Relaxed structures: Fe5Ni6Ge

Films of Fe5Ni6Ge with (001) faces were cut to different thicknesses. Each has the bulk's composition, and bare surfaces. Indices refer to the conventional cell of the ordered crystal (Immm). The in-plane lattice was held at the bulk's, and all atoms relaxed.

The (001) surface of Fe5Ni6Ge (Immm), 5.2 Å film, spin-polarized, relaxed in PBEsol:
12
Lattice="3.5248 0 0 0 7.0888 0 0 0 16.6187" pbc="T T F"
Fe 0 0 6.455
Ni 1.762 1.752 6.636
Fe 0 3.544 6.564
Ni 1.762 5.337 6.636
Ge 1.762 0 8.309
Ni 0 1.757 8.309
Fe 1.762 3.544 8.309
Ni 0 5.332 8.309
Ni 1.762 1.752 9.982
Ni 1.762 5.337 9.982
Fe 0 3.544 10.054
Fe 0 0 10.163

The (001) surface of Fe5Ni6Ge (Immm), 5.2 Å film, spin-polarized, relaxed in r2SCAN:
12
Lattice="3.5877 0 0 0 7.0208 0 0 0 16.6187" pbc="T T F"
Fe 0 0 6.332
Fe 0 3.51 6.513
Ni 1.794 1.703 6.619
Ni 1.794 5.318 6.619
Ge 1.794 0 8.309
Ni 0 1.688 8.309
Fe 1.794 3.51 8.309
Ni 0 5.333 8.309
Ni 1.794 1.703 9.999
Ni 1.794 5.318 9.999
Fe 0 3.51 10.105
Fe 0 0 10.287

The (001) surface of Fe5Ni6Ge (Immm), 10.5 Å film, spin-polarized, relaxed in PBEsol:
24
Lattice="3.5248 0 0 0 7.0888 0 0 0 21.8576" pbc="T T F"
Fe 0 0 6.477
Fe 0 3.544 6.539
Ni 1.762 1.727 6.632
Ni 1.762 5.362 6.632
Ge 1.762 0 8.347
Ni 0 1.779 8.305
Fe 1.762 3.544 8.265
Ni 0 5.31 8.305
Fe 0 3.544 10.042
Fe 0 0 10.124
Ni 1.762 1.782 10.07
Ni 1.762 5.307 10.07
Fe 1.762 3.544 11.733
Fe 1.762 0 11.816
Ni 0 1.763 11.787
Ni 0 5.326 11.787
Ge 0 3.544 13.511
Fe 0 0 13.592
Ni 1.762 1.765 13.553
Ni 1.762 5.324 13.553
Ni 0 1.817 15.226
Ni 0 5.272 15.226
Fe 1.762 0 15.319
Fe 1.762 3.544 15.38

The (001) surface of Fe5Ni6Ge (Immm), 10.5 Å film, spin-polarized, relaxed in r2SCAN:
24
Lattice="3.5877 0 0 0 7.0208 0 0 0 21.8576" pbc="T T F"
Fe 0 0 6.257
Fe 0 3.51 6.42
Ni 1.794 1.688 6.538
Ni 1.794 5.332 6.538
Ni 0 1.699 8.236
Fe 1.794 3.51 8.212
Ni 0 5.322 8.236
Ge 1.794 0 8.268
Ni 1.794 1.734 10.036
Fe 0 3.51 9.967
Ni 1.794 5.286 10.036
Fe 0 0 10.152
Fe 1.794 3.51 11.705
Ni 0 1.776 11.821
Ni 0 5.245 11.821
Fe 1.794 0 11.89
Fe 0 0 13.646
Ni 1.794 1.811 13.622
Ge 0 3.51 13.59
Ni 1.794 5.21 13.622
Ni 0 1.822 15.32
Ni 0 5.199 15.32
Fe 1.794 0 15.437
Fe 1.794 3.51 15.6

The (001) surface of Fe5Ni6Ge (Immm), 15.7 Å film, spin-polarized, relaxed in PBEsol:
36
Lattice="3.5248 0 0 0 7.0888 0 0 0 27.0964" pbc="T T F"
Fe 0 0 6.489
Fe 0 3.544 6.54
Ni 1.762 1.729 6.634
Ni 1.762 5.36 6.634
Ni 0 1.781 8.309
Fe 1.762 3.544 8.266
Ni 0 5.308 8.309
Ge 1.762 0 8.351
Fe 0 3.544 10.046
Fe 0 0 10.129
Ni 1.762 1.785 10.072
Ni 1.762 5.304 10.072
Fe 1.762 3.544 11.744
Fe 1.762 0 11.802
Ni 0 1.768 11.787
Ni 0 5.32 11.787
Fe 0 0 13.548
Ni 1.762 1.758 13.548
Ge 0 3.544 13.548
Ni 1.762 5.331 13.548
Fe 1.762 0 15.295
Ni 0 1.768 15.31
Ni 0 5.32 15.31
Fe 1.762 3.544 15.353
Fe 0 0 16.968
Ni 1.762 1.785 17.024
Ni 1.762 5.304 17.024
Fe 0 3.544 17.051
Ge 1.762 0 18.745
Ni 0 1.781 18.788
Fe 1.762 3.544 18.831
Ni 0 5.308 18.788
Ni 1.762 1.729 20.462
Ni 1.762 5.36 20.462
Fe 0 0 20.607
Fe 0 3.544 20.557

The (001) surface of Fe5Ni6Ge (Immm), 15.7 Å film, spin-polarized, relaxed in r2SCAN:
36
Lattice="3.5877 0 0 0 7.0208 0 0 0 27.0964" pbc="T T F"
Fe 0 0 6.189
Fe 0 3.51 6.355
Ni 1.794 1.685 6.466
Ni 1.794 5.335 6.466
Fe 1.794 3.51 8.138
Ge 1.794 0 8.195
Ni 0 1.7 8.161
Ni 0 5.32 8.161
Fe 0 3.51 9.897
Ni 1.794 1.736 9.963
Ni 1.794 5.285 9.963
Fe 0 0 10.075
Fe 1.794 3.51 11.638
Ni 0 1.779 11.746
Ni 0 5.241 11.746
Fe 1.794 0 11.808
Fe 0 0 13.548
Ni 1.794 1.801 13.548
Ge 0 3.51 13.548
Ni 1.794 5.219 13.548
Fe 1.794 0 15.288
Ni 0 1.779 15.35
Ni 0 5.241 15.35
Fe 1.794 3.51 15.458
Fe 0 0 17.021
Ni 1.794 1.736 17.133
Ni 1.794 5.285 17.133
Fe 0 3.51 17.199
Ge 1.794 0 18.902
Ni 0 1.7 18.936
Ni 0 5.32 18.936
Fe 1.794 3.51 18.958
Ni 1.794 1.685 20.63
Ni 1.794 5.335 20.63
Fe 0 3.51 20.742
Fe 0 0 20.908
